Relaxed structures from a DFT study of P on O's site in TiO2 (I41/amd)

They can include metastable forms and reference structures, such as a clean host or a free molecule. Learned potentials proposed many of the starting structures, and made any amorphous part.

A periodic cell (O47PTi24, charge +5), relaxed in HSE06:
72
Lattice="0 0 9.58 -7.5551 7.5551 0 -9.4438 -1.8888 4.79" pbc="T T T"
P -1.431 0.963 0.664
Ti -3.97 2.888 1.153
Ti -7.365 6.382 1.167
O -1.871 -0.375 1.37
O -5.723 2.918 1.599
O -3.713 2.913 3.07
O -11.253 6.554 3.053
O -7.608 6.562 3.069
O -7.541 2.771 3.179
Ti -9.452 2.834 3.55
Ti -5.551 -0.965 3.616
Ti -5.685 2.85 3.598
Ti -9.412 6.554 3.636
O -5.536 0.948 3.992
O -1.906 0.961 3.992
O -13.178 4.729 4.009
O -9.42 4.697 3.973
O -5.664 4.723 3.997
O -9.325 0.903 4.07
O -5.559 -0.93 5.541
O -9.409 6.61 5.5
O -13.124 2.835 5.569
O -5.605 2.826 5.555
O -9.506 2.875 5.594
Ti -1.922 0.984 5.799
Ti -5.576 0.944 5.929
Ti -9.254 1.146 5.954
Ti -13.125 4.709 5.978
Ti -5.638 4.707 5.983
Ti -9.406 4.764 6.009
O -11.328 0.409 6.156
O -7.509 0.889 6.319
O -7.541 4.675 6.399
O -15.064 4.753 6.36
O -11.294 4.759 6.406
O -3.641 0.954 6.521
O -9.495 0.99 7.856
O -5.739 0.953 7.919
O -5.655 4.732 7.946
O -13.225 4.718 7.957
O -9.41 4.832 7.95
Ti -7.523 4.679 8.336
Ti -7.615 0.934 8.376
Ti -11.366 1.046 8.441
Ti -3.981 0.99 8.445
Ti -15.068 4.693 8.367
Ti -11.301 4.777 8.36
O -7.612 -0.953 8.782
O -1.899 0.95 8.758
O -7.576 2.826 8.784
O -11.303 2.884 8.771
O -3.862 2.861 8.779
O -11.426 6.627 8.775
O -7.398 6.667 8.874
O -7.606 0.911 10.323
O -11.354 0.986 10.301
O -15.198 4.723 10.331
O -4.067 0.961 10.359
O -7.633 4.671 10.372
O -11.208 4.762 10.357
Ti -7.559 -1.001 10.711
Ti -11.512 6.619 10.702
Ti -7.611 2.741 10.778
Ti -11.347 2.921 10.772
O -5.718 -1.032 11.142
O -9.445 2.812 11.206
O -13.205 2.922 11.17
O -9.572 -0.937 11.302
O -7.463 -0.914 12.747
O -11.321 2.778 12.735
Ti -9.22 -0.944 13.087
Ti -13.205 2.852 13.151

A periodic cell (O47PTi24, charge +3), relaxed in HSE06:
72
Lattice="0 0 9.58 -7.5551 7.5551 0 -9.4438 -1.8888 4.79" pbc="T T T"
P -1.274 0.953 0.87
Ti -3.946 2.846 1.166
Ti -7.334 6.386 1.268
O -9.382 7.139 1.513
O -5.705 2.887 1.602
O -3.722 2.883 3.09
O -11.267 6.559 3.089
O -7.55 2.779 3.191
O -7.554 6.531 3.153
Ti -5.701 -0.972 3.606
Ti -9.455 2.845 3.596
Ti -5.671 2.847 3.615
Ti -9.437 6.616 3.652
O -5.603 0.938 3.975
O -1.859 0.958 3.975
O -13.185 4.704 4.018
O -9.411 4.707 3.995
O -5.629 4.717 4.021
O -9.441 0.884 4.15
O -5.649 -0.96 5.543
O -9.452 6.625 5.523
O -13.121 2.808 5.583
O -5.705 2.834 5.555
O -9.473 2.89 5.612
Ti -5.613 0.925 5.924
Ti -1.931 0.985 5.943
Ti -13.113 4.71 5.98
Ti -5.651 4.704 6
Ti -9.402 4.781 6.015
Ti -9.253 1.154 6.069
O -11.274 0.441 6.296
O -3.818 0.979 6.33
O -7.527 0.868 6.391
O -15.035 4.703 6.4
O -7.542 4.747 6.429
O -11.293 4.765 6.422
O -1.972 0.862 7.79
O -5.678 0.939 7.935
O -9.456 1.048 7.961
O -13.195 4.73 7.979
O -5.659 4.723 7.985
O -9.409 4.77 7.969
Ti -3.815 0.948 8.346
Ti -7.512 0.912 8.419
Ti -15.046 4.722 8.431
Ti -7.537 4.692 8.39
Ti -11.302 4.753 8.396
Ti -11.338 0.968 8.468
O -7.59 -0.953 8.802
O -7.536 2.836 8.813
O -3.767 2.825 8.777
O -11.32 2.868 8.805
O -11.343 6.624 8.796
O -7.507 6.669 8.95
O -11.37 0.97 10.33
O -3.934 0.957 10.327
O -7.542 0.92 10.358
O -15.127 4.717 10.366
O -7.637 4.67 10.408
O -11.241 4.761 10.388
Ti -7.624 -0.983 10.81
Ti -7.615 2.745 10.797
Ti -11.342 2.904 10.783
Ti -11.504 6.639 10.759
O -5.704 -0.971 11.18
O -9.47 -0.904 11.203
O -9.452 2.779 11.221
O -13.211 2.864 11.196
O -7.557 -0.963 12.76
O -11.315 2.818 12.755
Ti -9.536 -0.946 13.143
Ti -13.203 2.823 13.17

A periodic cell (O47PTi24, charge +2, net moment 1 μB), relaxed in HSE06:
72
Lattice="0 0 9.58 -7.5551 7.5551 0 -9.4438 -1.8888 4.79" pbc="T T T"
P -1.089 0.755 1.008
Ti -3.8 2.905 1.213
Ti -7.314 6.344 1.172
O -9.331 6.911 1.464
O -5.685 2.841 1.626
O -7.539 6.523 3.131
O -11.253 6.598 3.101
O -7.573 2.729 3.184
O -3.808 2.777 3.205
Ti -5.632 -0.95 3.6
Ti -9.446 2.829 3.586
Ti -5.683 2.806 3.603
Ti -9.409 6.616 3.667
O -5.652 0.92 4.011
O -1.868 0.971 3.991
O -13.149 4.732 3.985
O -9.421 4.702 3.974
O -5.647 4.698 4.004
O -9.449 0.753 4.24
O -5.634 -0.951 5.548
O -13.34 2.872 5.536
O -9.445 6.626 5.531
O -5.703 2.815 5.575
O -9.395 2.906 5.577
Ti -5.693 0.93 5.983
Ti -1.94 1.03 5.971
Ti -13.13 4.724 5.97
Ti -5.627 4.685 5.979
Ti -9.412 4.788 6
Ti -9.495 1.188 6.1
O -7.594 0.883 6.409
O -3.795 0.979 6.379
O -11.301 4.728 6.407
O -7.542 4.743 6.39
O -15.038 4.782 6.388
O -11.424 1.368 6.502
O -1.902 0.873 7.905
O -5.646 4.646 7.937
O -9.426 4.75 7.95
O -5.672 0.922 7.95
O -9.478 0.951 7.999
O -13.195 4.708 7.963
Ti -7.54 4.623 8.329
Ti -7.557 0.896 8.351
Ti -11.394 1.009 8.407
Ti -3.786 0.988 8.356
Ti -15.077 4.697 8.41
Ti -11.325 4.757 8.403
O -7.569 -0.978 8.788
O -7.54 2.773 8.766
O -3.751 2.844 8.799
O -7.375 6.541 8.786
O -11.366 6.637 8.797
O -11.334 2.882 8.865
O -7.567 0.9 10.348
O -7.64 4.596 10.326
O -15.095 4.705 10.349
O -11.359 0.97 10.39
O -3.708 1.001 10.364
O -11.235 4.777 10.394
Ti -11.452 6.65 10.745
Ti -7.578 -0.977 10.755
Ti -7.548 2.721 10.785
Ti -11.311 2.884 10.8
O -9.439 -0.96 11.176
O -5.659 -0.902 11.158
O -9.443 2.778 11.229
O -13.198 2.879 11.19
O -7.518 -0.977 12.731
O -11.309 2.784 12.791
Ti -9.401 -1.071 13.079
Ti -13.223 2.836 13.16

A periodic cell (O47PTi24, charge +1), relaxed in HSE06:
72
Lattice="0 0 9.58 -7.5551 7.5551 0 -9.4438 -1.8888 4.79" pbc="T T T"
P -0.976 0.804 0.915
Ti -3.797 2.9 1.218
Ti -7.314 6.376 1.213
O -9.319 7.01 1.505
O -5.687 2.89 1.626
O -11.248 6.586 3.097
O -7.564 2.755 3.186
O -3.814 2.766 3.202
O -7.509 6.492 3.158
Ti -5.654 -0.954 3.581
Ti -9.438 2.725 3.617
Ti -5.686 2.818 3.603
Ti -9.395 6.585 3.64
O -5.657 0.919 4.001
O -1.862 0.974 3.964
O -13.151 4.727 3.986
O -9.413 4.703 3.97
O -5.614 4.701 4.011
O -9.423 0.813 4.193
O -5.635 -0.952 5.546
O -13.321 2.872 5.536
O -9.449 6.628 5.506
O -5.719 2.822 5.572
O -9.412 2.892 5.57
Ti -1.932 1.024 5.929
Ti -5.674 0.927 5.97
Ti -13.124 4.73 5.97
Ti -5.631 4.693 5.987
Ti -9.407 4.765 5.959
Ti -9.465 1.138 6.167
O -7.586 0.886 6.429
O -3.817 0.997 6.351
O -11.294 4.73 6.404
O -15.022 4.773 6.405
O -7.541 4.753 6.388
O -11.422 1.333 6.517
O -1.936 0.825 7.815
O -5.637 4.625 7.939
O -9.417 4.736 7.941
O -5.653 0.924 7.951
O -9.458 0.99 8.041
O -13.174 4.719 7.968
Ti -7.543 4.648 8.345
Ti -7.52 0.901 8.385
Ti -11.398 0.993 8.411
Ti -3.768 0.979 8.353
Ti -15.052 4.706 8.421
Ti -11.295 4.751 8.403
O -7.559 -0.973 8.796
O -7.512 2.782 8.785
O -3.707 2.838 8.801
O -7.355 6.52 8.787
O -11.343 6.638 8.803
O -11.341 2.889 8.861
O -7.698 4.618 10.335
O -7.526 0.908 10.361
O -11.381 0.98 10.376
O -3.777 1.003 10.364
O -15.093 4.71 10.361
O -11.196 4.782 10.398
Ti -7.599 -0.968 10.784
Ti -7.56 2.753 10.786
Ti -11.298 2.893 10.801
Ti -11.431 6.667 10.754
O -9.452 -0.934 11.154
O -5.653 -0.925 11.165
O -9.441 2.729 11.228
O -13.194 2.892 11.19
O -7.524 -0.984 12.731
O -11.305 2.8 12.786
Ti -9.47 -1.084 13.118
Ti -13.211 2.833 13.158

A periodic cell (O47PTi24, net moment 1 μB), relaxed in HSE06:
72
Lattice="0 0 9.58 -7.5551 7.5551 0 -9.4438 -1.8888 4.79" pbc="T T T"
Ti -3.762 2.854 1.198
Ti -7.458 6.299 1.348
O -5.661 2.827 1.609
O -9.491 6.435 1.651
O -7.55 2.869 3.145
O -3.794 2.782 3.188
O -7.522 6.449 3.231
O -11.361 6.672 3.192
Ti -9.457 2.777 3.547
Ti -5.679 -0.936 3.579
Ti -5.675 2.829 3.583
Ti -9.487 6.577 3.569
O -5.698 0.942 4.009
O -9.355 0.992 4.025
O -1.834 0.968 3.951
O -13.205 4.729 3.992
O -5.601 4.695 4.015
O -9.478 4.766 3.987
O -13.271 2.854 5.547
O -9.495 2.976 5.52
O -5.707 -0.946 5.558
O -5.692 2.821 5.574
O -9.475 6.651 5.558
P -9.971 -0.944 5.84
Ti -1.858 0.989 5.942
Ti -5.615 0.927 5.979
Ti -13.182 4.727 5.968
Ti -5.646 4.678 5.981
Ti -9.443 4.828 5.969
Ti -9.366 1.258 6.146
O -7.547 0.967 6.417
O -3.786 0.955 6.37
O -11.38 1.171 6.448
O -15.097 4.692 6.408
O -11.345 4.769 6.398
O -7.554 4.761 6.381
O -1.892 0.943 7.886
O -9.445 4.71 7.943
O -5.65 4.676 7.944
O -5.628 0.894 7.958
O -9.426 1.097 8.028
O -13.208 4.734 7.955
Ti -7.554 4.752 8.335
Ti -3.745 0.947 8.376
Ti -11.369 0.955 8.381
Ti -7.506 0.96 8.39
Ti -15.076 4.721 8.417
Ti -11.334 4.725 8.387
O -7.572 -0.972 8.781
O -7.461 2.783 8.765
O -3.755 2.826 8.804
O -11.363 2.857 8.807
O -11.297 6.617 8.812
O -7.455 6.553 8.8
O -11.377 0.958 10.348
O -7.652 4.579 10.3
O -7.529 0.908 10.354
O -3.693 0.954 10.369
O -15.084 4.707 10.36
O -11.374 4.721 10.356
Ti -7.547 -0.985 10.756
Ti -7.54 2.745 10.77
Ti -11.339 2.852 10.769
Ti -11.327 6.608 10.778
O -9.442 -0.936 11.105
O -5.666 -0.943 11.185
O -13.225 2.828 11.186
O -9.458 2.774 11.176
O -7.566 -0.959 12.728
O -11.342 2.832 12.744
Ti -9.433 -0.965 13.123
Ti -13.229 2.834 13.164

A periodic cell (O47PTi24, charge -1), relaxed in HSE06:
72
Lattice="0 0 9.58 -7.5551 7.5551 0 -9.4438 -1.8888 4.79" pbc="T T T"
Ti -3.746 2.864 1.216
Ti -7.456 6.407 1.248
O -5.661 2.816 1.615
O -9.519 6.284 1.667
O -7.549 2.886 3.148
O -3.79 2.768 3.197
O -7.52 6.499 3.206
O -11.353 6.691 3.195
Ti -9.462 6.59 3.548
Ti -5.688 -0.935 3.575
Ti -9.441 2.83 3.563
Ti -5.665 2.829 3.582
O -1.838 0.958 3.947
O -5.708 0.948 4.015
O -9.327 1.006 4.006
O -13.193 4.726 3.986
O -5.604 4.703 4.01
O -9.466 4.759 4.004
O -13.317 2.863 5.541
O -9.469 2.954 5.523
O -5.672 -0.945 5.562
O -5.687 2.828 5.57
O -9.475 6.641 5.551
P -10.169 -0.942 5.802
Ti -1.845 0.971 5.94
Ti -5.614 0.937 5.982
Ti -9.341 1.156 6.046
Ti -13.191 4.731 5.971
Ti -5.651 4.696 5.981
Ti -9.442 4.798 5.972
O -7.522 0.96 6.416
O -3.784 0.969 6.38
O -15.086 4.724 6.408
O -11.338 4.742 6.401
O -7.554 4.749 6.381
O -11.403 1.298 6.465
O -1.9 0.939 7.868
O -5.65 4.672 7.942
O -5.625 0.903 7.97
O -9.414 1.034 7.997
O -13.207 4.725 7.952
O -9.438 4.718 7.959
Ti -7.524 0.931 8.388
Ti -3.745 0.945 8.384
Ti -11.33 0.96 8.359
Ti -15.1 4.725 8.403
Ti -11.338 4.722 8.388
Ti -7.551 4.721 8.355
O -7.556 -0.969 8.788
O -7.485 2.782 8.768
O -3.743 2.825 8.815
O -11.331 2.852 8.807
O -7.438 6.543 8.795
O -11.295 6.614 8.815
O -11.355 0.958 10.336
O -7.597 4.601 10.305
O -11.431 4.705 10.348
O -7.546 0.914 10.359
O -3.68 0.951 10.389
O -15.09 4.706 10.362
Ti -7.575 -0.974 10.798
Ti -11.335 2.839 10.767
Ti -7.539 2.77 10.765
Ti -11.321 6.593 10.797
O -9.441 -0.943 11.113
O -5.665 -0.94 11.194
O -13.223 2.81 11.192
O -9.455 2.815 11.172
O -7.552 -0.964 12.738
O -11.333 2.826 12.75
Ti -9.473 -0.945 13.23
Ti -13.225 2.832 13.166

A periodic cell (O47PTi24, charge +7), relaxed in DD-RSH-CAM:
72
Lattice="0 0 9.58 -7.5551 7.5551 0 -9.4438 -1.8888 4.79" pbc="T T T"
Ti -3.902 2.844 1.192
Ti -7.736 6.433 1.201
O -9.488 6.715 1.561
O -5.731 2.839 1.65
O -7.528 6.582 3.069
O -11.279 6.684 3.145
O -7.644 2.721 3.16
O -3.834 2.867 3.182
Ti -5.479 -0.929 3.543
Ti -9.497 3.174 3.495
Ti -5.752 2.815 3.57
Ti -9.398 6.776 3.6
O -7.616 -0.829 3.893
O -5.564 0.961 4.043
O -1.813 1.027 4.031
O -5.732 4.702 4
O -13.121 4.763 4.011
O -9.452 4.861 3.988
O -9.351 -0.707 5.413
O -9.459 2.747 5.362
P -7.608 -0.838 5.459
O -5.935 -0.903 5.576
O -13.344 2.861 5.57
O -5.742 2.852 5.59
O -9.377 6.683 5.556
Ti -13.085 4.621 5.939
Ti -5.48 1.095 5.95
Ti -1.873 1.056 5.96
Ti -5.657 4.718 6.003
Ti -9.417 4.851 5.999
O -15.257 5.283 6.103
O -7.598 0.561 6.197
Ti -9.654 1.127 6.177
O -3.725 0.944 6.385
O -11.419 0.957 6.423
O -7.586 4.701 6.4
O -11.339 4.783 6.354
O -13.333 4.693 7.839
O -5.715 1.027 7.876
O -9.41 1.132 7.933
O -9.498 4.709 7.908
O -5.698 4.79 7.936
O -1.9 1.079 7.98
Ti -7.563 4.632 8.311
Ti -7.526 1.008 8.448
Ti -3.842 1.014 8.422
Ti -11.5 1.057 8.42
Ti -11.362 4.76 8.374
Ti -15.11 4.635 8.453
O -7.57 -0.924 8.779
O -11.408 2.89 8.801
O -7.542 2.85 8.796
O -3.822 2.873 8.818
O -7.71 6.539 8.792
O -11.38 6.653 8.787
O -7.587 0.963 10.302
O -3.898 0.971 10.329
O -15.115 4.719 10.294
O -11.418 4.786 10.325
O -11.332 0.997 10.356
O -7.526 4.712 10.384
Ti -7.553 -0.935 10.581
Ti -11.357 6.637 10.706
Ti -7.612 2.823 10.808
Ti -11.365 2.895 10.771
O -13.247 2.853 11.207
O -9.477 2.974 11.152
O -9.315 -0.948 11.301
O -5.811 -0.924 11.314
O -11.327 2.804 12.735
Ti -9.623 -1.224 13.092
Ti -13.24 2.852 13.139

A periodic cell (O47PTi24, charge +6, net moment 1 μB), relaxed in DD-RSH-CAM:
72
Lattice="0 0 9.58 -7.5551 7.5551 0 -9.4438 -1.8888 4.79" pbc="T T T"
P -2.103 0.966 0.728
Ti -4.061 3.058 1.168
Ti -7.343 6.283 1.212
O -1.609 -0.315 1.38
O -5.75 2.832 1.601
O -3.643 2.926 2.985
O -11.207 6.561 2.982
O -7.584 6.463 3.111
O -7.555 2.783 3.18
Ti -5.622 -0.949 3.568
Ti -9.475 2.857 3.553
Ti -5.742 2.854 3.611
Ti -9.395 6.542 3.622
O -5.527 0.966 3.994
O -1.832 0.958 3.957
O -13.146 4.74 3.986
O -9.447 4.695 3.976
O -5.617 4.705 4
O -9.31 0.903 4.189
O -5.6 -0.912 5.499
O -5.667 2.826 5.548
O -9.45 6.623 5.474
O -13.213 2.901 5.557
O -9.491 2.94 5.603
Ti -1.844 0.974 5.749
Ti -5.64 0.964 5.902
Ti -9.239 1.261 5.986
Ti -5.656 4.725 5.975
Ti -13.145 4.8 5.969
Ti -9.408 4.811 6.026
O -11.057 0.358 6.169
O -7.503 0.892 6.352
O -7.543 4.726 6.418
O -15.062 4.779 6.391
O -11.306 4.781 6.413
O -3.63 0.965 6.525
O -5.723 0.944 7.925
O -9.465 1.06 7.895
O -13.206 4.747 7.939
O -5.659 4.726 7.94
O -9.412 4.834 7.944
Ti -3.986 0.97 8.294
Ti -7.518 4.672 8.35
Ti -11.31 4.75 8.33
Ti -7.621 0.911 8.387
Ti -11.333 1.044 8.421
Ti -15.052 4.707 8.378
O -7.627 -0.965 8.768
O -1.877 0.964 8.817
O -7.568 2.819 8.794
O -11.302 2.88 8.768
O -11.401 6.66 8.826
O -3.882 2.821 8.853
O -7.392 6.656 8.977
O -7.62 0.899 10.308
O -11.388 0.974 10.267
O -15.152 4.714 10.323
O -11.251 4.692 10.346
O -7.606 4.608 10.381
O -3.632 0.963 10.504
Ti -7.629 -1.003 10.728
Ti -11.565 6.432 10.72
Ti -7.656 2.707 10.764
Ti -11.366 2.841 10.777
O -5.698 -0.969 11.058
O -9.568 -0.941 11.188
O -9.468 2.778 11.225
O -13.213 2.879 11.189
O -7.4 -0.92 12.637
O -11.336 2.745 12.738
Ti -9.275 -0.958 13.109
Ti -13.222 2.872 13.13

A periodic cell (O47PTi24, charge +5), relaxed in DD-RSH-CAM:
72
Lattice="0 0 9.58 -7.5551 7.5551 0 -9.4438 -1.8888 4.79" pbc="T T T"
P -1.435 0.964 0.675
Ti -3.977 2.884 1.152
Ti -7.354 6.372 1.174
O -1.871 -0.368 1.37
O -5.724 2.896 1.611
O -11.255 6.562 3.043
O -3.705 2.912 3.058
O -7.615 6.553 3.059
O -7.544 2.783 3.166
Ti -9.45 2.848 3.542
Ti -5.562 -0.965 3.614
Ti -5.686 2.85 3.597
Ti -9.418 6.556 3.636
O -5.547 0.948 4.003
O -1.899 0.961 4
O -13.174 4.728 4.015
O -9.427 4.704 3.982
O -5.661 4.722 4.005
O -9.322 0.903 4.081
O -5.567 -0.929 5.53
O -5.611 2.827 5.544
O -9.417 6.613 5.49
O -13.143 2.834 5.558
O -9.489 2.879 5.575
Ti -1.919 0.983 5.798
Ti -5.585 0.945 5.931
Ti -9.246 1.159 5.955
Ti -13.126 4.711 5.974
Ti -5.639 4.71 5.981
Ti -9.411 4.763 6.007
O -11.326 0.404 6.154
O -7.511 0.902 6.335
O -15.063 4.74 6.375
O -7.543 4.691 6.404
O -11.297 4.751 6.414
O -3.635 0.958 6.529
O -9.495 0.999 7.844
O -5.732 0.946 7.911
O -13.222 4.722 7.944
O -5.656 4.731 7.934
O -9.411 4.819 7.939
Ti -7.523 4.669 8.328
Ti -7.604 0.933 8.376
Ti -11.362 1.045 8.441
Ti -3.98 0.985 8.444
Ti -15.061 4.693 8.372
Ti -11.303 4.772 8.361
O -7.616 -0.954 8.788
O -1.896 0.953 8.779
O -7.573 2.821 8.788
O -11.308 2.88 8.785
O -3.863 2.856 8.789
O -11.415 6.626 8.785
O -7.403 6.668 8.89
O -7.613 0.914 10.313
O -11.348 0.982 10.289
O -4.052 0.962 10.348
O -15.176 4.727 10.324
O -11.235 4.762 10.348
O -7.614 4.668 10.353
Ti -7.546 -0.994 10.708
Ti -11.517 6.619 10.7
Ti -7.611 2.747 10.775
Ti -11.349 2.92 10.774
O -5.716 -1.009 11.152
O -9.446 2.82 11.21
O -13.206 2.902 11.182
O -9.58 -0.942 11.325
O -7.473 -0.925 12.731
O -11.32 2.783 12.727
Ti -9.222 -0.945 13.104
Ti -13.205 2.848 13.151

A periodic cell (O47PTi24, charge +3), relaxed in DD-RSH-CAM:
72
Lattice="0 0 9.58 -7.5551 7.5551 0 -9.4438 -1.8888 4.79" pbc="T T T"
P -1.275 0.951 0.877
Ti -3.946 2.836 1.165
Ti -7.327 6.376 1.265
O -9.372 7.148 1.523
O -5.702 2.861 1.614
O -3.719 2.882 3.079
O -7.559 6.525 3.144
O -11.266 6.564 3.076
O -7.553 2.79 3.185
Ti -5.706 -0.971 3.604
Ti -9.457 2.85 3.597
Ti -5.673 2.847 3.615
Ti -9.44 6.62 3.651
O -5.611 0.938 3.99
O -1.859 0.96 3.984
O -13.18 4.706 4.026
O -9.424 4.708 4.008
O -5.628 4.719 4.031
O -9.432 0.884 4.161
O -5.653 -0.962 5.534
O -5.69 2.832 5.544
O -9.454 6.626 5.517
O -13.132 2.803 5.57
O -9.467 2.9 5.602
Ti -5.61 0.926 5.927
Ti -1.926 0.979 5.944
Ti -13.114 4.706 5.977
Ti -5.648 4.703 6
Ti -9.402 4.784 6.016
Ti -9.248 1.164 6.064
O -11.267 0.428 6.302
O -3.814 0.97 6.339
O -7.519 0.898 6.405
O -15.029 4.698 6.413
O -7.539 4.745 6.44
O -11.292 4.754 6.429
O -1.979 0.892 7.785
O -5.683 0.93 7.931
O -9.462 1.046 7.946
O -13.197 4.736 7.967
O -5.661 4.725 7.971
O -9.412 4.77 7.963
Ti -3.821 0.949 8.344
Ti -7.516 0.914 8.419
Ti -15.046 4.721 8.431
Ti -7.536 4.693 8.388
Ti -11.306 4.753 8.396
Ti -11.337 0.97 8.467
O -7.589 -0.951 8.81
O -7.541 2.837 8.823
O -3.779 2.826 8.786
O -11.319 2.87 8.821
O -11.339 6.625 8.803
O -7.507 6.678 8.96
O -7.559 0.92 10.349
O -11.363 0.964 10.323
O -3.929 0.952 10.312
O -15.121 4.714 10.354
O -7.613 4.659 10.396
O -11.262 4.757 10.375
Ti -7.625 -0.983 10.809
Ti -7.61 2.744 10.801
Ti -11.345 2.899 10.783
Ti -11.504 6.64 10.757
O -5.703 -0.962 11.186
O -9.469 -0.92 11.203
O -9.45 2.798 11.232
O -13.209 2.857 11.209
O -7.553 -0.963 12.749
O -11.317 2.813 12.749
Ti -9.541 -0.944 13.134
Ti -13.205 2.823 13.171

A periodic cell (O47PTi24, charge +2, net moment 1 μB), relaxed in DD-RSH-CAM:
72
Lattice="0 0 9.58 -7.5551 7.5551 0 -9.4438 -1.8888 4.79" pbc="T T T"
P -1.057 0.717 1.058
Ti -3.806 2.903 1.207
Ti -7.298 6.318 1.193
O -9.348 6.896 1.475
O -5.685 2.853 1.632
O -7.535 6.52 3.127
O -11.253 6.601 3.093
O -7.572 2.743 3.171
O -3.808 2.786 3.187
Ti -5.646 -0.954 3.606
Ti -5.675 2.805 3.6
Ti -9.438 2.875 3.567
Ti -9.411 6.633 3.663
O -5.656 0.922 4.016
O -1.872 0.967 3.996
O -13.148 4.732 4
O -9.421 4.718 3.977
O -5.646 4.7 4.017
O -9.435 0.735 4.256
O -5.651 -0.949 5.542
O -13.307 2.87 5.528
O -9.441 6.63 5.52
O -5.693 2.817 5.564
O -9.413 2.919 5.554
Ti -5.69 0.935 5.981
Ti -1.946 1.031 5.974
Ti -13.13 4.728 5.971
Ti -5.63 4.692 5.979
Ti -9.416 4.794 6.006
Ti -9.496 1.212 6.084
O -7.595 0.916 6.418
O -3.795 0.974 6.386
O -15.025 4.735 6.407
O -11.301 4.742 6.416
O -7.543 4.732 6.4
O -11.417 1.329 6.497
O -5.668 0.915 7.937
O -1.902 0.893 7.898
O -9.421 4.74 7.936
O -5.645 4.66 7.933
O -9.476 0.962 7.983
O -13.185 4.718 7.962
Ti -7.556 0.9 8.348
Ti -7.534 4.629 8.332
Ti -11.384 1.012 8.396
Ti -3.789 0.978 8.364
Ti -15.065 4.698 8.419
Ti -11.319 4.754 8.405
O -7.568 -0.978 8.8
O -7.531 2.768 8.771
O -3.754 2.842 8.808
O -7.394 6.546 8.81
O -11.349 6.636 8.809
O -11.333 2.875 8.864
O -7.564 0.899 10.341
O -7.646 4.583 10.309
O -15.09 4.708 10.344
O -11.357 0.968 10.372
O -3.765 0.991 10.351
O -11.258 4.77 10.377
Ti -11.461 6.648 10.747
Ti -7.573 -0.969 10.754
Ti -7.551 2.725 10.781
Ti -11.319 2.875 10.798
O -9.441 -0.96 11.189
O -5.667 -0.92 11.177
O -9.445 2.788 11.229
O -13.2 2.87 11.2
O -7.526 -0.984 12.726
O -11.306 2.795 12.776
Ti -9.41 -1.069 13.067
Ti -13.218 2.83 13.162

A periodic cell (O47PTi24, charge +1), relaxed in DD-RSH-CAM:
72
Lattice="0 0 9.58 -7.5551 7.5551 0 -9.4438 -1.8888 4.79" pbc="T T T"
P -0.945 0.786 0.936
Ti -3.803 2.899 1.215
Ti -7.303 6.353 1.22
O -9.307 7.01 1.512
O -5.685 2.873 1.635
O -11.244 6.59 3.085
O -7.565 2.765 3.175
O -3.816 2.785 3.195
O -7.508 6.489 3.152
Ti -5.663 -0.956 3.581
Ti -9.437 2.739 3.612
Ti -5.683 2.817 3.604
Ti -9.396 6.597 3.642
O -5.659 0.92 4.012
O -1.866 0.978 3.977
O -13.152 4.73 3.997
O -9.413 4.709 3.984
O -5.619 4.702 4.024
O -9.406 0.829 4.193
O -5.652 -0.952 5.536
O -13.292 2.868 5.53
O -9.441 6.629 5.504
O -5.704 2.818 5.562
O -9.439 2.899 5.562
Ti -1.927 1.02 5.939
Ti -5.675 0.929 5.972
Ti -13.121 4.732 5.97
Ti -5.63 4.692 5.987
Ti -9.409 4.769 5.962
Ti -9.474 1.148 6.15
O -7.588 0.903 6.439
O -3.815 0.979 6.362
O -15.013 4.732 6.416
O -11.295 4.749 6.414
O -7.54 4.737 6.394
O -11.421 1.297 6.519
O -1.937 0.872 7.821
O -5.659 0.915 7.941
O -5.637 4.642 7.931
O -9.418 4.731 7.933
O -9.463 1.004 8.026
O -13.172 4.73 7.962
Ti -7.543 4.649 8.339
Ti -7.529 0.905 8.378
Ti -11.395 0.998 8.41
Ti -3.775 0.978 8.353
Ti -15.049 4.706 8.425
Ti -11.297 4.754 8.405
O -7.563 -0.974 8.802
O -7.511 2.776 8.793
O -3.735 2.842 8.808
O -7.377 6.514 8.79
O -11.329 6.642 8.811
O -11.34 2.888 8.867
O -3.776 1.001 10.349
O -7.674 4.602 10.321
O -7.544 0.904 10.352
O -11.372 0.975 10.37
O -15.088 4.707 10.352
O -11.219 4.781 10.383
Ti -7.601 -0.967 10.78
Ti -7.559 2.747 10.784
Ti -11.303 2.887 10.799
Ti -11.43 6.673 10.755
O -9.452 -0.952 11.159
O -5.652 -0.918 11.174
O -9.441 2.75 11.236
O -13.193 2.88 11.201
O -7.524 -0.987 12.719
O -11.307 2.798 12.772
Ti -9.47 -1.079 13.117
Ti -13.209 2.831 13.159
